Relaxed structures: Pt4S5Te3

Sheets with different numbers of (001) layers were taken from layered Pt4S5Te3, stacked as in the bulk. Indices refer to the conventional cell of the ordered crystal (Pm). Each sheet stands free in vacuum, and its atoms and in-plane lattice relaxed.

Pt4S5Te3 (Pm), relaxed in rVV10:
{"group": "Pm", "cell": {"a": 6.584, "b": 3.819, "c": 10.44, "beta": 91.72}, "sites": [["Pt", "1a", 0.0265, 0, 0.9942], ["Pt", "1a", 0.9834, 0, 0.5113], ["Pt", "1b", 0.4949, 0.5, 0.5106], ["Pt", "1b", 0.4968, 0.5, 0.9914], ["S", "1a", 0.3377, 0, 0.8711], ["S", "1a", 0.6567, 0, 0.6337], ["S", "1b", 0.1651, 0.5, 0.618], ["S", "1b", 0.1829, 0.5, 0.1148], ["S", "1b", 0.8165, 0.5, 0.4031], ["Te", "1a", 0.3162, 0, 0.3658], ["Te", "1a", 0.685, 0, 0.1312], ["Te", "1b", 0.8382, 0.5, 0.8548]]}

A sheet of Pt4S5Te3 (Pm), 1 layer, relaxed in r2SCAN+D3(BJ):
12
Lattice="6.3936 0 0 0 3.699 0 0 0 21.1298" pbc="T T F"
S 4.315 0 6.357
S 1.151 1.849 6.523
Pt 0.026 0 7.644
Pt 3.308 1.849 7.642
S 5.388 1.849 8.762
Te 2.207 0 9.133
Te 4.655 0 11.88
S 1.435 1.849 12.08
Pt 0.472 0 13.327
Pt 3.487 1.849 13.328
S 2.519 0 14.602
Te 5.695 1.849 14.783

A sheet of Pt4S5Te3 (Pm), 1 layer, relaxed in rVV10:
12
Lattice="6.5219 0 0 0 3.773 0 0 0 21.1298" pbc="T T F"
S 4.415 0 6.368
S 1.192 1.887 6.539
Pt 0.042 0 7.675
Pt 3.391 1.887 7.675
S 5.511 1.887 8.81
Te 2.265 0 9.196
Te 4.735 0 11.816
S 1.448 1.887 12.028
Pt 0.467 0 13.295
Pt 3.542 1.887 13.292
S 2.556 0 14.588
Te 5.791 1.887 14.779

A sheet of Pt4S5Te3 (Pm), 2 layers, relaxed in r2SCAN+D3(BJ):
24
Lattice="6.4157 0 0 0 3.718 0 0 0 31.5705" pbc="T T F"
S 4.32 0 6.333
S 1.147 1.859 6.502
Pt 0.018 0 7.615
Pt 3.313 1.859 7.614
S 5.4 1.859 8.724
Te 2.208 0 9.092
Te 4.649 0 11.743
S 1.428 1.859 11.919
Pt 0.462 0 13.167
Pt 3.481 1.859 13.188
S 2.503 0 14.433
Te 5.712 1.859 14.594
S 4.629 0 16.967
S 1.475 1.859 17.117
Pt 0.345 0 18.217
Pt 3.627 1.859 18.23
S 5.728 1.859 19.342
Te 2.52 0 19.724
Te 4.979 0 22.37
S 1.751 1.859 22.57
Pt 0.785 0 23.807
Pt 3.812 1.859 23.808
S 2.84 0 25.075
Te 6.027 1.859 25.257

A sheet of Pt4S5Te3 (Pm), 2 layers, relaxed in rVV10:
24
Lattice="6.5545 0 0 0 3.7953 0 0 0 31.5705" pbc="T T F"
S 4.46 0 6.376
S 1.224 1.898 6.55
Pt 0.066 0 7.677
Pt 3.434 1.898 7.677
S 5.563 1.898 8.8
Te 2.303 0 9.181
Te 4.771 0 11.704
S 1.477 1.898 11.887
Pt 0.493 0 13.154
Pt 3.574 1.898 13.174
S 2.574 0 14.443
Te 5.851 1.898 14.61
S 4.713 0 16.947
S 1.494 1.898 17.104
Pt 0.336 0 18.226
Pt 3.688 1.898 18.237
S 5.832 1.898 19.367
Te 2.559 0 19.763
Te 5.038 0 22.284
S 1.74 1.898 22.494
Pt 0.752 0 23.749
Pt 3.845 1.898 23.748
S 2.852 0 25.032
Te 6.104 1.898 25.227
